Relaxed structures from a DFT study of interstitial Mo in AlF3 (R-3c)

They can include metastable forms and reference structures, such as a clean host or a free molecule. Learned potentials proposed many of the starting structures, and made any amorphous part.

A periodic cell (Al16F48Mo, charge -4), relaxed in HSE06:
65
Lattice="-4.884 -8.4593 0 -9.768 0 0 -4.884 -2.8198 -8.323" pbc="T T T"
Al -12.255 -7.021 -8.275
F -14.371 -9.657 -7.355
F -6.974 -5.554 -7.425
F -11.034 -3.182 -7.266
F -11.228 -8.064 -7.198
F -16.09 -7.918 -7.231
F -8.718 -7.487 -7.209
F -13.652 -7.317 -7.184
F -11.788 -5.688 -7.199
F -13.515 -3.918 -7.247
F -9.379 -9.901 -7.115
F -9.329 -4.969 -7.015
F -6.383 -3.246 -6.699
Al -7.915 -4.108 -6.475
Al -12.176 -4.188 -6.261
Al -9.798 -8.473 -6.177
Al -14.715 -8.411 -6.205
F -15.75 -9.502 -5.301
F -10.93 -9.514 -5.215
F -8.427 -8.85 -5.154
F -13.293 -8.794 -5.161
F -10.174 -7.058 -5.157
F -12.553 -2.806 -5.17
F -8.181 -2.805 -5.16
F -15.039 -7.048 -5.134
F -13.177 -5.277 -5.102
F -10.794 -4.602 -5.085
F -8.235 -5.288 -5.017
F -5.885 -4.629 -4.974
Al -7.424 -1.482 -4.194
Al -9.715 -5.649 -4.131
Al -4.899 -5.641 -4.084
Al -2.478 -1.44 -4.005
F -6.884 -8.275 -3.495
F -10.862 -2.623 -3.486
F -4.288 -1.929 -3.518
F -6.504 -2.635 -3.202
F -11.796 -8.514 -3.139
F -8.817 -6.75 -3.058
F -13.559 -6.731 -3.137
F -11.17 -6.02 -3.117
F -6.307 -6.044 -2.989
F -9.256 -4.317 -3.007
F -4.443 -4.302 -2.991
F -8.718 -1.696 -3.022
Al -4.996 -2.827 -2.154
F -2.585 -1.627 -2.189
Al -12.152 -7.1 -2.075
Al -9.762 -2.857 -2.112
Al -7.395 -7.146 -1.945
F -5.355 -1.397 -1.225
F -13.283 -8.017 -1.062
F -10.723 -7.472 -1.101
F -10.896 -3.872 -1.146
F -6.066 -3.746 -1.055
F -10.145 -1.55 -1.095
F -12.386 -5.691 -0.991
F -7.834 -5.535 -1.007
F -3.668 -3.336 -0.99
F -8.417 -3.169 -0.967
F -4.976 -5.928 -0.911
Al -5.171 -7.519 -0.386
Mo -2.179 -0.565 -0.443
Al -9.459 -8.414 -0.086
Al -2.508 -4.208 -0.005

A periodic cell (Al16F48Mo, charge +6), relaxed in HSE06:
65
Lattice="-4.884 -8.4593 0 -9.768 0 0 -4.884 -2.8198 -8.323" pbc="T T T"
F -14.228 -9.921 -7.288
F -11.061 -8.181 -7.279
F -16.133 -8.105 -7.289
F -13.609 -7.363 -7.292
F -8.736 -7.187 -7.345
F -11.626 -5.769 -7.342
F -6.929 -5.489 -7.274
F -8.953 -3.974 -7.344
F -11.328 -3.257 -7.279
F -9.261 -10.084 -6.801
F -13.87 -3.873 -6.783
F -6.193 -2.985 -6.778
Al -14.655 -8.462 -6.386
Al -9.642 -8.111 -6.252
Al -11.975 -4.521 -6.25
Al -7.697 -4.289 -6.251
F -15.602 -9.572 -5.259
F -13.218 -8.724 -5.263
F -15.143 -7.085 -5.262
F -10.718 -9.659 -5.164
F -8.26 -8.668 -5.176
F -13.141 -5.441 -5.164
F -5.809 -4.46 -5.156
F -12.778 -2.805 -5.163
F -7.921 -2.818 -5.166
Mo -4.89 -2.822 -5.152
F -10.25 -7.019 -5.092
F -8.332 -5.364 -5.088
F -10.725 -4.531 -5.09
Al -12.59 -9.801 -4.099
Al -16.853 -9.585 -4.099
Al -14.53 -6 -4.099
Al -9.769 -5.639 -3.968
F -4.348 -4.01 -3.536
F -6.189 -2.69 -3.546
F -4.123 -1.76 -3.537
F -11.815 -8.619 -3.064
F -8.718 -6.735 -3.063
F -11.245 -6.005 -3.066
F -6.171 -5.925 -3.061
F -9.351 -4.18 -3.061
F -11.328 -2.383 -3.059
F -6.74 -8.335 -3.008
F -13.62 -6.922 -3.006
F -8.96 -1.662 -3.004
Al -12.164 -7.07 -1.985
Al -7.334 -7.001 -1.983
Al -9.813 -2.848 -1.981
Al -4.882 -2.821 -1.93
F -5.896 -3.972 -1.185
F -3.38 -3.118 -1.181
F -5.379 -1.369 -1.187
F -8.311 -8.183 -1.017
F -10.758 -7.349 -1.012
F -12.699 -5.632 -1.021
F -7.796 -5.643 -1.012
F -10.753 -3.927 -1.005
F -8.297 -3.104 -1.019
F -13.15 -8.144 -0.829
F -5.911 -7.322 -0.826
F -10.242 -1.455 -0.821
Al -14.648 -8.455 -0.079
Al -9.818 -8.433 -0.041
Al -7.331 -4.286 -0.042
Al -12.163 -4.205 -0.038

A periodic cell (Al16F48Mo, charge +5, net moment 1 μB), relaxed in HSE06:
65
Lattice="-4.884 -8.4593 0 -9.768 0 0 -4.884 -2.8198 -8.323" pbc="T T T"
Al -17.066 -7.105 -8.298
Al -9.713 -11.212 -8.239
Al -12.158 -6.879 -8.225
F -13.605 -7.532 -7.487
F -11.201 -8.141 -7.37
F -8.843 -3.938 -7.396
F -11.295 -3.102 -7.394
F -16.079 -8.151 -7.307
F -6.766 -5.637 -7.281
F -14.249 -9.965 -7.18
F -9.269 -9.864 -7.221
F -8.733 -7.342 -7.202
F -11.765 -5.558 -7.202
F -13.753 -3.93 -7.198
F -6.355 -2.977 -7.224
Al -7.361 -4.193 -6.608
Al -14.67 -8.461 -6.311
Al -9.784 -8.492 -6.269
Al -12.22 -4.095 -6.297
F -14.905 -6.896 -5.355
F -8.279 -5.331 -5.285
F -10.691 -4.449 -5.269
F -10.892 -9.638 -5.158
F -13.241 -8.724 -5.245
F -10.399 -7.128 -5.232
F -12.616 -2.758 -5.244
F -15.696 -9.371 -5.15
F -8.459 -8.75 -5.094
F -13.012 -5.226 -5.128
F -6.06 -4.541 -4.991
F -7.862 -3.128 -5.005
Al -10.188 -5.748 -4.292
Al -7.36 -9.858 -4.194
Al -14.31 -5.749 -4.172
Al -12.304 -9.604 -4.134
Mo -7.496 -4.613 -3.638
F -8.644 -6.37 -3.356
F -6.261 -6.118 -3.318
F -9.292 -4.141 -3.217
F -3.934 -1.884 -3.178
F -6.993 -8.479 -3.064
F -13.619 -6.883 -3.08
F -6.605 -3.021 -3.076
F -11.172 -2.426 -3.115
F -8.738 -1.693 -3.086
F -11.687 -8.454 -3.013
F -11.306 -5.912 -3.046
F -4.505 -4.361 -3.032
Al -7.213 -7.209 -1.971
Al -12.233 -7.063 -1.932
Al -4.698 -2.848 -1.941
Al -9.871 -2.612 -1.926
F -7.559 -5.284 -1.709
F -5.285 -1.341 -1.171
F -10.747 -3.884 -1.068
F -13.189 -8.185 -0.965
F -8.383 -7.913 -0.987
F -10.746 -7.256 -1.028
F -5.825 -7.232 -0.982
F -12.726 -5.631 -1.014
F -8.35 -3.068 -1.031
F -3.318 -3.097 -0.955
F -10.33 -1.252 -0.957
F -5.815 -3.781 -0.92
Al -9.862 -8.407 -0.03

A periodic cell (Al16F48Mo, charge -3, net moment 3 μB), relaxed in HSE06:
65
Lattice="-4.884 -8.4593 0 -9.768 0 0 -4.884 -2.8198 -8.323" pbc="T T T"
Al -14.498 -11.195 -8.282
Al -12.081 -7.059 -8.269
Al -17.014 -6.986 -8.287
F -9.254 -9.873 -7.301
F -14.116 -9.79 -7.274
F -15.916 -8.031 -7.323
F -8.556 -3.804 -7.295
F -11.072 -3.162 -7.319
F -11.116 -8.133 -7.248
F -13.476 -7.392 -7.152
F -8.635 -7.446 -7.245
F -6.754 -5.653 -7.236
F -11.629 -5.64 -7.228
F -13.502 -3.901 -7.18
F -6.111 -3.17 -7.234
Al -7.137 -4.225 -6.257
Al -9.746 -8.531 -6.183
Al -14.554 -8.432 -6.187
Al -12.068 -4.208 -6.23
F -8.202 -5.382 -5.367
F -12.563 -2.747 -5.287
F -9.733 -2.701 -5.26
F -10.617 -9.56 -5.211
F -15.825 -9.233 -5.236
F -8.306 -8.71 -5.154
F -10.078 -7.035 -5.178
F -10.742 -4.728 -5.214
F -5.723 -4.653 -5.208
F -13.3 -8.981 -5.129
F -14.883 -7.005 -5.136
F -13.079 -5.252 -5.146
F -7.38 -2.959 -5.113
Al -7.375 -9.824 -4.177
Al -9.564 -5.607 -4.21
Al -14.478 -5.606 -4.107
Al -8.632 -2.21 -4.094
F -8.976 -4.217 -3.376
F -8.572 -6.68 -3.158
F -11.407 -2.577 -3.223
F -6.864 -8.429 -3.114
F -13.407 -6.578 -3.058
F -6.146 -5.973 -3.092
F -10.935 -5.775 -3.056
F -4.355 -4.176 -3.102
F -3.9 -1.705 -3.123
F -11.491 -8.249 -2.936
F -6.304 -2.536 -2.835
Al -7.192 -7.016 -2.056
Al -11.892 -6.851 -2.047
Al -4.856 -2.788 -2.026
Mo -8.235 -1.089 -1.961
Al -10.388 -2.124 -1.776
F -12.459 -5.45 -1.106
F -8.257 -7.978 -1.026
F -5.787 -7.291 -1.006
F -10.472 -7.141 -0.965
F -7.623 -5.633 -1.02
F -10.741 -3.738 -1.019
F -1.978 -1.416 -1.047
F -5.159 -1.324 -0.971
F -5.715 -3.958 -0.916
F -8.159 -3.248 -0.884
F -3.491 -3.193 -0.947
F -12.714 -7.727 -0.731
Al -9.621 -0.051 -0.064

A periodic cell (Al16F48Mo, charge +6), relaxed in DD-RSH-CAM:
65
Lattice="-4.884 -8.4593 0 -9.768 0 0 -4.884 -2.8198 -8.323" pbc="T T T"
F -14.354 -9.916 -7.283
F -11.01 -8.125 -7.273
F -16.068 -7.999 -7.282
F -13.551 -7.473 -7.288
F -8.679 -7.285 -7.345
F -11.74 -5.772 -7.339
F -7.006 -5.472 -7.269
F -8.9 -3.873 -7.34
F -11.306 -3.332 -7.275
F -9.29 -10.108 -6.772
F -13.875 -3.844 -6.746
F -6.165 -2.999 -6.738
Al -14.656 -8.461 -6.372
Al -9.621 -8.128 -6.251
Al -12.001 -4.534 -6.249
Al -7.696 -4.262 -6.25
F -15.657 -9.486 -5.25
F -13.264 -8.813 -5.256
F -15.042 -7.079 -5.255
F -10.701 -9.688 -5.167
F -8.289 -8.717 -5.179
F -13.165 -5.396 -5.162
F -5.795 -4.436 -5.151
F -12.804 -2.805 -5.161
F -7.869 -2.819 -5.165
Mo -4.886 -2.824 -5.156
F -10.15 -7.023 -5.099
F -8.377 -5.277 -5.094
F -10.775 -4.615 -5.099
Al -12.587 -9.829 -4.101
Al -16.881 -9.574 -4.1
Al -14.506 -5.981 -4.1
Al -9.769 -5.638 -3.981
F -4.375 -3.989 -3.569
F -6.16 -2.678 -3.582
F -4.128 -1.792 -3.572
F -11.888 -8.634 -3.072
F -8.662 -6.625 -3.065
F -11.179 -6.109 -3.071
F -6.119 -5.983 -3.066
F -9.474 -4.184 -3.064
F -11.305 -2.308 -3.064
F -6.857 -8.332 -3.011
F -13.561 -6.825 -3.009
F -8.905 -1.761 -3.006
Al -12.158 -7.072 -1.99
Al -7.335 -6.996 -1.987
Al -9.817 -2.85 -1.984
Al -4.881 -2.821 -1.938
F -5.943 -3.883 -1.183
F -3.432 -3.203 -1.179
F -5.279 -1.372 -1.183
F -8.37 -8.075 -1.014
F -10.817 -7.452 -1.014
F -12.575 -5.633 -1.02
F -7.675 -5.643 -1.012
F -10.812 -3.822 -1.003
F -8.359 -3.209 -1.018
F -13.201 -8.061 -0.836
F -5.955 -7.408 -0.83
F -10.143 -1.449 -0.824
Al -14.646 -8.452 -0.073
Al -9.822 -8.429 -0.037
Al -7.332 -4.29 -0.038
Al -12.159 -4.203 -0.035

A periodic cell (Al16F48Mo, charge +5, net moment 1 μB), relaxed in DD-RSH-CAM:
65
Lattice="-4.884 -8.4593 0 -9.768 0 0 -4.884 -2.8198 -8.323" pbc="T T T"
Al -12.194 -6.872 -8.16
Al -14.576 -2.796 -8.236
F -11.221 -3.476 -7.553
F -13.547 -7.753 -7.532
F -8.78 -3.845 -7.467
F -11.126 -8.085 -7.42
F -6.778 -5.587 -7.421
F -9.352 -9.873 -7.262
F -16.015 -7.995 -7.309
F -8.666 -7.407 -7.179
F -6.292 -3.068 -7.24
F -14.578 -10.019 -7.087
F -13.681 -3.832 -7.135
F -12.045 -5.719 -6.924
Al -7.371 -4.212 -6.661
Al -9.767 -8.515 -6.31
Al -14.696 -8.432 -6.295
Al -12.184 -4.096 -6.26
F -14.641 -6.801 -5.421
F -8.008 -5.387 -5.397
F -12.241 -2.619 -5.391
F -13.315 -8.861 -5.28
F -10.402 -7.205 -5.265
F -10.627 -4.57 -5.271
F -10.955 -9.606 -5.167
F -8.548 -8.876 -5.093
F -7.768 -3.226 -5.077
F -15.786 -9.018 -5.019
F -13.031 -4.891 -4.886
F -5.901 -4.565 -4.868
Al -10.328 -5.881 -4.292
Al -7.356 -9.834 -4.175
Al -12.315 -9.542 -4.136
Al -14.334 -5.677 -4.143
Mo -7.478 -4.644 -3.712
F -6.409 -6.289 -3.485
F -8.804 -6.18 -3.483
F -3.862 -2.18 -3.287
F -11.753 -8.354 -3.068
F -13.639 -6.804 -3.063
F -9.144 -3.955 -3.149
F -6.659 -3.094 -3.075
F -11.065 -2.27 -3.134
F -11.357 -5.922 -3.012
F -8.63 -1.658 -3.038
F -7.349 -8.52 -2.938
F -4.707 -4.488 -2.805
Al -9.807 -2.634 -1.952
Al -7.204 -7.193 -1.928
Al -12.288 -7.045 -1.917
Al -4.731 -2.875 -1.941
F -7.458 -5.338 -1.819
F -5.062 -1.252 -1.329
F -10.808 -3.836 -1.159
F -13.214 -8.146 -0.962
F -5.816 -7.354 -1.022
F -10.833 -7.34 -1.028
F -12.669 -5.643 -0.969
F -8.422 -7.621 -0.857
F -3.409 -3.186 -0.939
F -8.396 -3.144 -0.933
F -10.193 -1.31 -0.931
F -5.934 -3.533 -0.815
Al -9.868 -8.398 -0.057
Al -12.167 -4.262 -0.004

A periodic cell (Al16F48Mo, charge +3, net moment 3 μB), relaxed in DD-RSH-CAM:
65
Lattice="-4.884 -8.4593 0 -9.768 0 0 -4.884 -2.8198 -8.323" pbc="T T T"
Al -12.207 -7.049 -8.314
F -9.44 -9.85 -7.327
F -16.018 -8.049 -7.328
F -11.119 -8.011 -7.321
F -13.586 -7.513 -7.324
F -6.918 -5.666 -7.329
F -11.921 -5.626 -7.321
F -8.77 -3.863 -7.33
F -11.169 -3.251 -7.329
F -6.284 -3.162 -7.331
F -14.328 -9.914 -7.242
F -8.668 -7.454 -7.245
F -13.628 -3.781 -7.243
Al -7.324 -4.23 -6.549
Al -14.675 -8.458 -6.287
Al -9.753 -8.482 -6.287
Al -12.194 -4.207 -6.287
F -10.885 -9.467 -5.243
F -15.727 -9.368 -5.201
F -8.438 -8.938 -5.203
F -13.303 -8.823 -5.2
F -10.121 -7.11 -5.2
F -14.963 -6.983 -5.245
F -13.195 -5.212 -5.198
F -8.299 -5.247 -5.184
F -10.773 -4.695 -5.245
F -5.953 -4.566 -5.182
F -7.716 -2.874 -5.183
F -12.455 -2.84 -5.203
Al -17.091 -9.869 -4.196
Al -12.232 -9.664 -4.176
Al -9.931 -5.763 -4.175
Al -14.459 -5.721 -4.175
Mo -7.323 -4.229 -3.718
F -6.318 -5.98 -3.166
F -9.342 -4.227 -3.166
F -6.312 -2.483 -3.164
F -11.814 -8.423 -3.085
F -7.066 -8.438 -3.137
F -13.595 -6.706 -3.086
F -8.71 -6.559 -3.144
F -11.217 -6.022 -3.088
F -4.613 -4.267 -3.142
F -11.098 -2.35 -3.137
F -8.648 -1.864 -3.144
F -3.81 -1.902 -3.139
Al -7.357 -7.133 -2.023
Al -12.208 -7.049 -2.008
Al -4.792 -2.807 -2.023
Al -9.821 -2.749 -2.024
F -5.913 -7.482 -1.101
F -7.609 -5.624 -1.12
F -10.844 -3.824 -1.1
F -5.97 -3.779 -1.117
F -8.388 -3.284 -1.121
F -5.211 -1.381 -1.102
F -13.223 -8.08 -1.034
F -8.399 -8.043 -1
F -10.805 -7.413 -1.036
F -12.593 -5.652 -1.037
F -3.481 -3.253 -1.001
F -10.087 -1.39 -1.002
Al -14.602 -8.424 -0.016
Al -9.82 -8.436 -0.017
Al -12.2 -4.288 -0.017

A periodic cell (Al16F48Mo, charge +2, net moment 2 μB), relaxed in DD-RSH-CAM:
65
Lattice="-4.884 -8.4593 0 -9.768 0 0 -4.884 -2.8198 -8.323" pbc="T T T"
F -9.448 -9.85 -7.333
F -16.013 -8.042 -7.335
F -11.118 -8.006 -7.323
F -13.582 -7.516 -7.323
F -6.912 -5.668 -7.313
F -11.924 -5.628 -7.322
F -8.776 -3.868 -7.315
F -11.165 -3.259 -7.336
F -6.286 -3.156 -7.314
F -14.334 -9.906 -7.228
F -8.672 -7.463 -7.231
F -13.618 -3.781 -7.229
Al -7.326 -4.231 -6.545
Al -9.776 -8.484 -6.27
Al -14.666 -8.437 -6.27
Al -12.18 -4.226 -6.27
F -14.968 -6.978 -5.253
F -10.765 -4.692 -5.252
F -10.888 -9.474 -5.25
F -15.728 -9.363 -5.2
F -8.443 -8.941 -5.201
F -13.302 -8.715 -5.154
F -10.216 -7.163 -5.155
F -8.454 -5.488 -5.192
F -13.101 -5.268 -5.152
F -5.663 -4.577 -5.189
F -12.451 -2.842 -5.202
F -7.85 -2.62 -5.19
Al -17.091 -9.869 -4.189
Al -12.254 -9.667 -4.174
Al -9.917 -5.78 -4.175
Al -14.451 -5.7 -4.174
Mo -7.322 -4.229 -4.046
F -6.347 -5.97 -3.227
F -9.319 -4.206 -3.228
F -6.304 -2.513 -3.227
F -11.789 -8.424 -3.08
F -7.078 -8.435 -3.141
F -13.607 -6.726 -3.081
F -8.773 -6.597 -3.058
F -11.228 -6 -3.082
F -4.547 -4.303 -3.054
F -11.088 -2.341 -3.142
F -3.806 -1.915 -3.143
F -8.65 -1.791 -3.057
Al -7.353 -7.096 -2.047
Al -12.208 -7.049 -2.022
Al -9.791 -2.77 -2.047
Al -4.825 -2.822 -2.047
F -5.901 -7.496 -1.124
F -7.582 -5.64 -1.083
F -10.863 -3.829 -1.124
F -5.971 -3.746 -1.08
F -8.416 -3.3 -1.082
F -5.206 -1.362 -1.126
F -13.213 -8.087 -1.027
F -8.374 -8.033 -0.978
F -10.805 -7.4 -1.029
F -12.605 -5.658 -1.03
F -3.503 -3.235 -0.978
F -10.092 -1.417 -0.979
Al -14.602 -8.436 -0.02
Al -9.811 -8.429 -0.021
Al -12.211 -4.284 -0.021
Al -7.323 -4.229 -0.005

A periodic cell (Al16F48Mo, charge +1, net moment 1 μB), relaxed in DD-RSH-CAM:
65
Lattice="-4.884 -8.4593 0 -9.768 0 0 -4.884 -2.8198 -8.323" pbc="T T T"
F -6.896 -5.673 -7.368
F -8.745 -3.869 -7.36
F -6.277 -3.142 -7.364
F -9.455 -9.848 -7.338
F -16.009 -8.039 -7.34
F -11.122 -8.003 -7.33
F -13.579 -7.513 -7.331
F -11.92 -5.63 -7.331
F -11.139 -3.27 -7.328
F -14.331 -9.891 -7.227
F -8.68 -7.477 -7.225
F -13.589 -3.776 -7.235
Al -7.286 -4.237 -6.554
Al -9.804 -8.489 -6.254
Al -14.657 -8.421 -6.26
Al -12.162 -4.243 -6.258
F -10.926 -9.496 -5.272
F -14.976 -6.955 -5.274
F -10.746 -4.706 -5.26
F -15.736 -9.35 -5.206
F -8.461 -8.957 -5.2
F -5.481 -4.504 -5.173
F -12.436 -2.848 -5.202
F -13.303 -8.636 -5.122
F -10.285 -7.201 -5.118
F -8.491 -5.669 -5.143
F -13.035 -5.312 -5.13
F -8.051 -2.508 -5.103
Al -17.093 -9.869 -4.191
Al -12.289 -9.683 -4.152
Al -9.895 -5.791 -4.152
Al -14.452 -5.676 -4.178
Mo -7.322 -4.239 -4.161
F -6.332 -6.011 -3.25
F -7.085 -8.438 -3.151
F -9.374 -4.189 -3.24
F -6.28 -2.475 -3.238
F -11.777 -8.418 -3.08
F -13.608 -6.726 -3.082
F -11.233 -5.99 -3.07
F -11.093 -2.325 -3.144
F -3.796 -1.918 -3.146
F -8.828 -6.648 -2.985
F -4.508 -4.318 -3.003
F -8.672 -1.696 -2.963
Al -7.344 -7.074 -2.076
Al -9.778 -2.785 -2.073
Al -4.85 -2.822 -2.074
Al -12.205 -7.051 -2.029
F -5.885 -7.5 -1.154
F -7.563 -5.639 -1.081
F -10.877 -3.838 -1.149
F -5.981 -3.734 -1.08
F -8.425 -3.313 -1.076
F -5.198 -1.353 -1.139
F -13.21 -8.086 -1.027
F -8.35 -8.019 -0.974
F -10.807 -7.409 -1.017
F -12.605 -5.667 -1.021
F -3.526 -3.239 -0.979
F -10.096 -1.442 -0.964
Al -14.601 -8.445 -0.028
Al -9.783 -8.431 -0.019
Al -12.22 -4.278 -0.025
Al -7.325 -4.229 -0.019

A periodic cell (Al16F48Mo, charge -1, net moment 1 μB), relaxed in DD-RSH-CAM:
65
Lattice="-4.884 -8.4593 0 -9.768 0 0 -4.884 -2.8198 -8.323" pbc="T T T"
Al -14.585 -11.225 -8.28
Al -9.728 -11.226 -8.264
Al -17.03 -6.988 -8.29
Al -12.081 -7.041 -8.238
F -14.33 -9.801 -7.281
F -9.325 -9.797 -7.34
F -15.967 -7.966 -7.312
F -13.519 -7.46 -7.292
F -8.628 -7.439 -7.254
F -13.473 -3.716 -7.272
F -8.581 -3.749 -7.326
F -11.052 -3.282 -7.279
F -11.066 -7.995 -7.222
F -11.844 -5.612 -7.219
F -6.935 -5.613 -7.22
F -6.156 -3.222 -7.223
Al -14.631 -8.372 -6.262
Al -9.709 -8.446 -6.167
Al -12.126 -4.177 -6.2
Al -7.23 -4.197 -6.214
F -13.305 -8.858 -5.271
F -7.358 -2.796 -5.255
F -10.654 -9.413 -5.231
F -15.769 -9.148 -5.157
F -8.298 -8.815 -5.175
F -9.949 -6.98 -5.16
F -14.856 -6.94 -5.241
F -13.233 -5.104 -5.186
F -8.336 -5.105 -5.168
F -10.844 -4.737 -5.162
F -12.417 -2.739 -5.21
F -5.876 -4.667 -5.141
F -9.664 -2.654 -5.047
Al -8.428 -1.844 -4.276
Al -7.298 -9.8 -4.141
Al -14.554 -5.604 -4.129
Al -9.701 -5.578 -4.129
F -13.482 -6.608 -3.138
F -8.604 -6.528 -3.091
F -6.144 -6.072 -3.083
F -3.788 -1.833 -3.12
F -7.015 -8.422 -3.042
F -11.631 -8.268 -2.992
F -11.06 -5.949 -3.044
F -4.338 -4.302 -3.005
F -9.45 -4.235 -3.022
F -6.107 -2.734 -3.008
F -11.222 -2.325 -3.038
Al -12.11 -6.933 -2.063
Al -9.762 -2.698 -2.113
Mo -7.517 -1.529 -2.107
Al -7.259 -6.996 -2.05
Al -4.736 -2.862 -2.041
F -13.257 -8.036 -1.091
F -5.163 -1.347 -1.063
F -8.374 -7.925 -1.019
F -5.91 -7.461 -0.998
F -12.505 -5.566 -1.021
F -7.505 -5.586 -1.013
F -10.766 -3.733 -1.005
F -3.384 -3.138 -0.975
F -10.826 -7.389 -0.898
F -5.752 -3.791 -0.871
F -8.245 -3.242 -0.922
F -10.131 -1.399 -0.851

A periodic cell (Al16F48Mo, charge -4), relaxed in DD-RSH-CAM:
65
Lattice="-4.884 -8.4593 0 -9.768 0 0 -4.884 -2.8198 -8.323" pbc="T T T"
Al -12.244 -7.02 -8.276
F -7.041 -5.525 -7.494
F -14.516 -9.687 -7.361
F -10.989 -3.267 -7.261
F -11.148 -7.967 -7.204
F -16.013 -7.789 -7.246
F -13.568 -7.453 -7.173
F -8.647 -7.522 -7.193
F -11.874 -5.68 -7.192
F -13.447 -3.825 -7.229
F -9.466 -9.855 -7.139
F -9.289 -4.97 -6.955
F -6.356 -3.322 -6.718
Al -7.866 -4.138 -6.441
Al -9.785 -8.453 -6.175
Al -14.722 -8.43 -6.216
Al -12.164 -4.185 -6.244
F -15.819 -9.403 -5.299
F -10.964 -9.429 -5.208
F -13.36 -8.923 -5.166
F -8.48 -8.949 -5.169
F -12.453 -2.809 -5.162
F -14.913 -7.09 -5.115
F -10.076 -7.06 -5.135
F -13.237 -5.195 -5.107
F -10.841 -4.675 -5.07
F -8.058 -2.838 -5.142
F -8.282 -5.239 -4.962
F -5.967 -4.79 -5.031
Al -7.418 -1.484 -4.189
Al -4.907 -5.656 -4.102
Al -9.729 -5.645 -4.11
Al -2.492 -1.448 -3.988
F -7.043 -8.264 -3.506
F -10.828 -2.514 -3.486
F -4.209 -2.016 -3.51
F -6.43 -2.545 -3.208
F -11.909 -8.502 -3.146
F -13.512 -6.624 -3.127
F -11.137 -6.096 -3.106
F -8.796 -6.656 -3.016
F -6.252 -6.136 -3.009
F -9.371 -4.305 -3.002
F -4.595 -4.306 -3.025
F -8.653 -1.81 -3
Al -4.984 -2.839 -2.154
F -2.566 -1.604 -2.178
Al -12.163 -7.092 -2.068
Al -9.784 -2.847 -2.105
Al -7.398 -7.142 -1.981
F -10.965 -3.803 -1.18
F -5.25 -1.414 -1.236
F -13.338 -7.938 -1.09
F -10.788 -7.573 -1.109
F -6.109 -3.658 -1.051
F -10.129 -1.538 -1.12
F -12.317 -5.701 -0.965
F -7.715 -5.525 -1.021
F -3.683 -3.41 -1.037
F -4.943 -5.861 -0.908
F -8.504 -3.261 -0.929
Al -5.182 -7.432 -0.414
Mo -2.157 -0.529 -0.438
Al -9.485 -8.432 -0.06
Al -2.508 -4.205 -0.022

A periodic cell (Al16F48Mo, charge -4, net moment 2 μB), relaxed in DD-RSH-CAM:
65
Lattice="-4.884 -8.4593 0 -9.768 0 0 -4.884 -2.8198 -8.323" pbc="T T T"
Al -7.374 -7.079 -8.31
Al -12.232 -7.006 -8.274
F -16.031 -7.981 -7.255
F -7.021 -5.73 -7.263
F -11.022 -3.317 -7.335
F -14.469 -9.792 -7.245
F -11.166 -7.992 -7.206
F -8.648 -7.618 -7.209
F -13.592 -7.502 -7.237
F -11.918 -5.701 -7.152
F -13.48 -3.838 -7.208
F -9.482 -9.881 -7.144
F -9.38 -5.201 -6.974
F -6.483 -3.338 -6.748
Al -7.972 -4.278 -6.599
Al -14.704 -8.451 -6.193
Al -9.803 -8.478 -6.172
Al -12.179 -4.179 -6.242
F -15.755 -9.402 -5.19
F -10.964 -9.447 -5.196
F -10.059 -7.052 -5.157
F -14.916 -7.025 -5.19
F -12.391 -2.757 -5.226
F -8.114 -2.788 -5.162
F -8.497 -8.957 -5.14
F -13.328 -8.848 -5.135
F -13.161 -5.175 -5.06
F -10.81 -4.614 -5.096
F -8.263 -5.172 -4.997
F -5.832 -4.645 -5.005
Al -9.721 -5.604 -4.158
Al -7.444 -1.517 -4.187
Al -14.625 -5.623 -4.123
Al -2.51 -1.409 -3.976
F -4.16 -2.147 -3.555
F -7.032 -8.186 -3.541
F -10.988 -2.522 -3.323
F -13.52 -6.672 -3.152
F -11.132 -6.099 -3.164
F -6.435 -2.558 -3.186
F -11.888 -8.53 -3.131
F -8.777 -6.592 -3.069
F -6.248 -6.047 -3.082
F -9.408 -4.267 -3.015
F -8.722 -1.792 -2.997
F -4.535 -4.356 -2.945
Al -12.137 -7.091 -2.115
Al -7.349 -7.031 -2.082
Al -4.947 -2.859 -2.144
F -2.728 -1.385 -2.146
Al -9.801 -2.842 -2.045
F -5.238 -1.382 -1.308
F -13.265 -7.944 -1.083
F -10.777 -7.533 -1.103
F -7.661 -5.468 -1.079
F -10.902 -3.856 -1.081
F -12.318 -5.692 -1.038
F -6.054 -3.623 -0.992
F -3.604 -3.38 -1.021
F -10.221 -1.588 -1.022
F -4.899 -5.827 -0.911
F -8.459 -3.222 -0.94
Al -5.093 -7.418 -0.481
Mo -2.262 -0.351 -0.425
Al -9.575 -8.46 -0.066
